Pd6Cd (R-3)

This crystal was derived from Au6In (R-3) by replacing Au by Pd, then replacing In by Cd.

Method
We optimised the atoms and lattice with plane-wave r2SCAN in our DFT code, keeping the symmetry. For comparison we relaxed it with the hybrid HSE06 (our DFT code), PBEsol (our DFT code) and the machine-learned potential MACE-MPA-0.

Computing times, on virtual CPUs of a shared AMD EPYC server
Method | k-points | One run
r2SCAN (our DFT code) | 14×14×14 | 2.8 min on 2 CPUs
r2SCAN (VASP) | 14×14×14 | not given
PBEsol (our DFT code) | 14×14×14 | 91 s on 2 CPUs
mBEEF (VASP) | 14×14×14 | not given
r2SCAN+D3(BJ) (our DFT code) | 14×14×14 | 1.7 min on 2 CPUs
HSE06 (our DFT code) | 11×11×11 | 62 s on 16 CPUs
HISS (our DFT code) | 11×11×11 | 62 s on 16 CPUs
MACE-MPA-0 | n/a | under 1 s on 1 CPU
One run is the wall time to compute the 7-atom cell from scratch, at fixed geometry with those k-points, plus any analysis of its bands, orbitals and charges, which differs between methods.

A machine-learned potential finds that this structure, once disturbed, distorts and gains at least 58 meV per atom. HSE06 tends to make a metal's bands too wide and its moments too large, so a GGA is often nearer to measurement. The density of states is a broadened average over interpolated bands, and can be 20% or more from the value at the Fermi level itself.

Structure
The crystal is trigonal (R-3). Its primitive cell in extended XYZ format, in Å:
7
Lattice="0 0 2.7403 5.8712 3.3897 0.9134 -5.8712 3.3897 0.9134" pbc="T T T"
Cd 0 0 0
Pd -3.337 3.923 1.905
Pd 3.337 2.856 2.662
Pd -0.805 4.318 2.819
Pd 0.805 2.461 1.748
Pd -1.729 1.928 0.992
Pd 1.729 4.852 3.575

Properties
Property | Method and value
Formation energy (eV/atom) | r2SCAN gives −0.094, HSE06 gives −0.154, PBEsol gives −0.065, MACE-MPA-0 gives −0.086
Volume per atom (Å³) | r2SCAN gives 15.58, HSE06 gives 15.62, PBEsol gives 15.19, MACE-MPA-0 gives 16.20
Density of states at E_F (states/eV per atom) | r2SCAN gives 0.96, HSE06 gives 0.69, PBEsol gives 1.01
Highest phonon at Γ (cm⁻¹) | PBEsol gives 209, MACE-MPA-0 gives 188

It has no band gap in r2SCAN, and the states at the Fermi level are mainly Pd d. It has none in HSE06 or HISS either.

Stability
At 0 K, PBEsol finds it unstable against strain.